Crystal record: HfTa4N4 (I4/m)

This crystal was built from HfZr4N4 (I4/m) by replacing Zr by Ta.

VASP relaxed the cell in r2SCAN, with PBE PAW potentials (N, Hf_pv, Ta_pv), a 520 eV cutoff, Gaussian smearing of 0.1 eV. A copy was also relaxed with the machine-learned potential PET-OMat-S.

Computing times, on virtual CPUs of a shared Intel Xeon server
Method | k-points | One run
r2SCAN (VASP) | 8×8×8 | not given
r2SCAN (GPAW) | 8×8×8 | 11 min on 8 CPUs
OFR2 (VASP) | 8×8×8 | not given
PET-OMat-S | n/a | under 1 s on 1 CPU
One run is the wall time to compute the 9-atom cell from scratch, at fixed geometry with those k-points, plus any analysis of its bands, orbitals and charges, which differs between methods.

The density of states is a broadened average over interpolated bands, and can be 20% or more from the value at the Fermi level itself.

data_HfTa4N4
_symmetry_space_group_name_H-M 'I4/m'
_symmetry_Int_Tables_number 87
_cell_length_a 6.959
_cell_length_b 6.959
_cell_length_c 4.373
_cell_angle_alpha 90
_cell_angle_beta 90
_cell_angle_gamma 90
loop_
_atom_site_label
_atom_site_fract_x
_atom_site_fract_y
_atom_site_fract_z
N1 0.3083 0.0906 0
Ta1 0.2171 0.4068 0
Hf1 0 0 0

Property | Method and value
Formation energy (eV/atom) | r2SCAN gives −1.157, PET-OMat-S gives −1.038
Volume per atom (Å³) | r2SCAN gives 11.77, PET-OMat-S gives 11.91
Bulk modulus (GPa) | PET-OMat-S gives 291
Density of states at E_F (states/eV per atom) | r2SCAN gives 0.40

It has no band gap in r2SCAN, and the states at the Fermi level are mainly Ta d.

At 0 K, PET-OMat-S finds no imaginary vibration in a supercell of 72 atoms.